Relaxed structures: FeS2

One point defect at a time was put into FeS2: S vacancy; Fe-on-S antisite; Fe vacancy. The perfect cell has 24 atoms. Its lattice was held, and the atoms relaxed.

A neutral S vacancy in FeS2 (Pa-3), 24-atom cell, relaxed in r2SCAN (VASP):
{"group": "R3", "cell": {"a": 7.641, "c": 18.716}, "sites": [["Fe", "3a", 0, 0, 0.0001], ["Fe", "3a", 0, 0, 0.5023], ["Fe", "9b", 0.0138, 0.5035, 0.0015], ["Fe", "9b", 0.1664, 0.3343, 0.832], ["S", "3a", 0, 0, 0.1917], ["S", "3a", 0, 0, 0.3083], ["S", "3a", 0, 0, 0.7935], ["S", "9b", 0.0117, 0.755, 0.0647], ["S", "9b", 0.0144, 0.7593, 0.5665], ["S", "9b", 0.092, 0.4142, 0.6023], ["S", "9b", 0.0939, 0.4104, 0.1038]]}

A neutral S vacancy in FeS2 (Pa-3), 24-atom cell, relaxed in PBE (Quantum ESPRESSO):
{"group": "R3", "cell": {"a": 7.642, "c": 18.718}, "sites": [["Fe", "3a", 0, 0, 0.0001], ["Fe", "3a", 0, 0, 0.5027], ["Fe", "9b", 0.0161, 0.5042, 0.0012], ["Fe", "9b", 0.1662, 0.3341, 0.832], ["S", "3a", 0, 0, 0.1895], ["S", "3a", 0, 0, 0.3096], ["S", "3a", 0, 0, 0.7953], ["S", "9b", 0.0075, 0.7526, 0.0641], ["S", "9b", 0.0099, 0.7565, 0.5662], ["S", "9b", 0.0897, 0.4166, 0.6026], ["S", "9b", 0.0926, 0.4125, 0.1043]]}

A neutral Fe-on-S antisite in FeS2 (Pa-3), 24-atom cell, spin-polarized, relaxed in r2SCAN (VASP):
{"group": "R3", "cell": {"a": 7.641, "c": 18.716}, "sites": [["Fe", "3a", 0, 0, 0.5004], ["Fe", "3a", 0, 0, 0.694], ["Fe", "3a", 0, 0, 0.9993], ["Fe", "9b", 0.0027, 0.5001, 0], ["Fe", "9b", 0.1678, 0.3361, 0.8331], ["S", "3a", 0, 0, 0.1921], ["S", "3a", 0, 0, 0.3063], ["S", "3a", 0, 0, 0.8089], ["S", "9b", 0.0106, 0.7539, 0.0636], ["S", "9b", 0.0139, 0.7589, 0.5649], ["S", "9b", 0.0898, 0.4101, 0.6025], ["S", "9b", 0.0918, 0.41, 0.1023]]}

A neutral Fe-on-S antisite in FeS2 (Pa-3), 24-atom cell, spin-polarized, relaxed in PBE (Quantum ESPRESSO):
{"group": "R3", "cell": {"a": 7.642, "c": 18.718}, "sites": [["Fe", "3a", 0, 0, 0.5], ["Fe", "3a", 0, 0, 0.696], ["Fe", "3a", 0, 0, 0.9989], ["Fe", "9b", 0.0004, 0.499, 0], ["Fe", "9b", 0.1681, 0.3367, 0.833], ["S", "3a", 0, 0, 0.1909], ["S", "3a", 0, 0, 0.308], ["S", "3a", 0, 0, 0.8101], ["S", "9b", 0.0061, 0.7519, 0.0628], ["S", "9b", 0.0104, 0.7573, 0.5642], ["S", "9b", 0.0883, 0.4119, 0.6027], ["S", "9b", 0.0901, 0.4115, 0.1026]]}

A neutral Fe vacancy in FeS2 (Pa-3), 24-atom cell, spin-polarized, relaxed in r2SCAN (VASP):
{"group": "R-3", "cell": {"a": 7.641, "c": 18.716}, "sites": [["Fe", "3a", 0, 0, 0], ["Fe", "9d", 0, 0.5, 0.5], ["Fe", "9e", 0, 0.5, 0], ["S", "6c", 0, 0, 0.1931], ["S", "6c", 0, 0, 0.3078], ["S", "18f", 0.0125, 0.7473, 0.5657], ["S", "18f", 0.0205, 0.761, 0.0651]]}

A neutral Fe vacancy in FeS2 (Pa-3), 24-atom cell, spin-polarized, relaxed in PBE (Quantum ESPRESSO):
{"group": "R-3", "cell": {"a": 7.642, "c": 18.718}, "sites": [["Fe", "3a", 0, 0, 0], ["Fe", "9d", 0, 0.5, 0.5], ["Fe", "9e", 0, 0.5, 0], ["S", "6c", 0, 0, 0.1918], ["S", "6c", 0, 0, 0.3092], ["S", "18f", 0.0093, 0.7458, 0.5651], ["S", "18f", 0.0176, 0.7595, 0.0646]]}
